Crystal record: Zr3Pd2Ni2P4 (Pm)

Zr3Pd2Ni2P4 was built from Zr3Pd2Ni2As4 (Pm) by replacing As by P.

r2SCAN: meta-GGA DFT (VASP), gave the structure
PBEsol: plane-wave DFT (VASP), relaxed for itself
MACE-MPA-0: machine-learned potential, relaxed for itself

Computing times, on virtual CPUs of a shared Intel Xeon server
Method | k-points | One run
r2SCAN (VASP) | 5×9×5 | not given
r2SCAN (GPAW) | 5×9×5 | 19 min on 8 CPUs
PBEsol (VASP) | 5×9×5 | not given
HSE06 (VASP) | 3×5×3 | not given
MACE-MPA-0 | n/a | under 1 s on 1 CPU
One run is the wall time to compute the 11-atom cell from scratch, at fixed geometry with those k-points, plus any analysis of its bands, orbitals and charges, which differs between methods.

The properties listed below are for a state with no moment on Ni. The formation energy's elemental references include orthorhombic P.

The crystal is monoclinic, Pm (No. 6), with a = 6.461 Å, b = 3.768 Å, c = 7.144 Å, β = 91.5°. Its sites are Ni 1a (0.611, 0, 0.767), 1b (0.344, 1/2, 0.881); P 1a (0.731, 0, 0.466), 1a (0.248, 0, 0.716), 1b (0.706, 1/2, 0.924), 1b (0.216, 1/2, 0.184); Zr 1a (0.997, 0, 0.983), 1a (0.503, 0, 0.137), 1b (0.450, 1/2, 0.515); Pd 1a (0.118, 0, 0.396), 1b (0.823, 1/2, 0.266).

Formation energy (eV/atom): r2SCAN gives −1.081, PBEsol gives −1.084, MACE-MPA-0 gives −1.004
Volume per atom (Å³): r2SCAN gives 15.81, PBEsol gives 15.45, MACE-MPA-0 gives 15.88
Bulk modulus (GPa): MACE-MPA-0 gives 142

It has no band gap in r2SCAN.

At 0 K, MACE-MPA-0 finds no imaginary vibration in a supercell of 44 atoms.